Relaxed structures: LaNiSi

One point defect at a time was put into LaNiSi: Si vacancy; La vacancy; Ni interstitial. The perfect cell has 30 atoms. Its lattice was held, and the atoms relaxed.

LaNiSi (I41md), relaxed in LDA:
{"group": "I4_1md", "cell": {"a": 4.113, "c": 13.633}, "sites": [["La", "4a", 0, 0, 0.2524], ["Ni", "4a", 0, 0, 0.6621], ["Si", "4a", 0, 0, 0.8317]]}

A neutral Si vacancy in LaNiSi (I41md), 30-atom cell, relaxed in LDA:
29
Lattice="8.2261 -4.1131 0 -4.1131 -8.2261 0 -2.0565 6.1696 -6.8164" pbc="T T T"
La -0.066 -4.103 -6.782
La -4.047 -0.01 -6.782
La -0.072 -0.034 -6.78
La 4.113 0 -6.752
La 0.072 4.147 -6.78
Si 2.018 1.978 -5.758
Si -2.018 2.135 -5.758
Si 2.05 -6.139 -5.697
Si 2.063 -2.087 -5.697
Ni 2.057 -4.113 -4.598
Ni 2.009 -0.032 -4.615
Ni 6.217 0.032 -4.615
Ni -2.062 -4.337 -4.489
Ni -2.052 0.224 -4.489
La -0.034 -6.186 -3.386
La 4.165 -6.142 -3.419
La -0.052 -2.084 -3.419
La 4.147 -2.04 -3.386
La 0 2.057 -3.383
Si 2.132 -8.18 -2.298
Si 2.057 -4.113 -2.294
Si 1.981 -0.046 -2.298
Si -2.061 -4.079 -2.212
Si 6.174 -4.147 -2.212
Ni 0 -8.226 -1.421
Ni 4.12 -8.233 -1.172
Ni 0.023 -4.1 -1.215
Ni 4.09 -4.126 -1.215
Ni -0.007 0.007 -1.172

A neutral La vacancy in LaNiSi (I41md), 30-atom cell, relaxed in LDA:
29
Lattice="8.2261 -4.1131 0 -4.1131 -8.2261 0 -2.0565 6.1696 -6.8164" pbc="T T T"
La -4.138 0.007 -6.807
La -0.009 -0.006 -6.792
La 4.122 0.006 -6.792
La 0.025 4.106 -6.807
Si 2.069 -6.156 -5.72
Si -2.069 -2.07 -5.72
Si 2.073 -2.071 -5.701
Si -2.057 2.057 -5.69
Si 2.04 2.071 -5.701
Ni -2.054 -4.115 -4.608
Ni 2.054 -4.111 -4.608
Ni -2.033 -0.008 -4.575
Ni 2.057 0 -4.624
Ni 6.146 0.008 -4.575
La 0.001 -6.151 -3.433
La 4.113 -6.17 -3.394
La -0.001 -2.075 -3.433
La 4.148 -2.086 -3.328
La -0.034 2.086 -3.328
Si -2.048 -4.105 -2.301
Si 2.048 -4.121 -2.301
Si 2.057 0 -2.323
Si 2.047 -8.185 -2.242
Si 6.179 -4.154 -2.242
Ni -0.022 -8.197 -1.198
Ni 4.125 -8.203 -1.186
Ni 0 -4.113 -1.197
Ni 4.101 -4.137 -1.186
Ni 0.022 -0.029 -1.198

A neutral Ni interstitial in LaNiSi (I41md), 30-atom cell, relaxed in LDA:
31
Lattice="8.2261 -4.1131 0 -4.1131 -8.2261 0 -2.0565 6.1696 -6.8164" pbc="T T T"
La -0.012 -4.022 -6.753
La 0.012 4.155 -6.753
La -4.109 0.052 -6.718
La 4.109 0.08 -6.718
Si -2 -1.98 -5.737
Si 2.052 -1.99 -5.67
Si -2.052 2.122 -5.67
Si 2 2.113 -5.737
Si 2.057 -6.103 -5.624
Ni -2.057 -4.047 -4.574
Ni 2.05 -4.016 -4.596
Ni 6.176 0.035 -4.596
Ni -1.989 0.069 -4.577
Ni 1.989 0.064 -4.577
La 4.113 -1.99 -3.364
La -0.378 -6.14 -3.33
Ni 2.057 -6.103 -3.349
La 4.491 -6.067 -3.33
La -0.007 -2.014 -3.342
La 0.007 2.147 -3.342
Si 2.052 -8.109 -2.279
Si 2.062 -4.097 -2.279
Si -2.057 -4.047 -2.159
Si 6.242 -3.96 -2.222
Si 1.984 -0.02 -2.222
Ni -0.037 -8.206 -1.195
Ni 4.15 -4.001 -1.195
Ni 4.103 -8.172 -1.142
Ni 0.01 -4.034 -1.142
Ni 0 0.066 -1.075
La 2.057 -6.103 -0.001
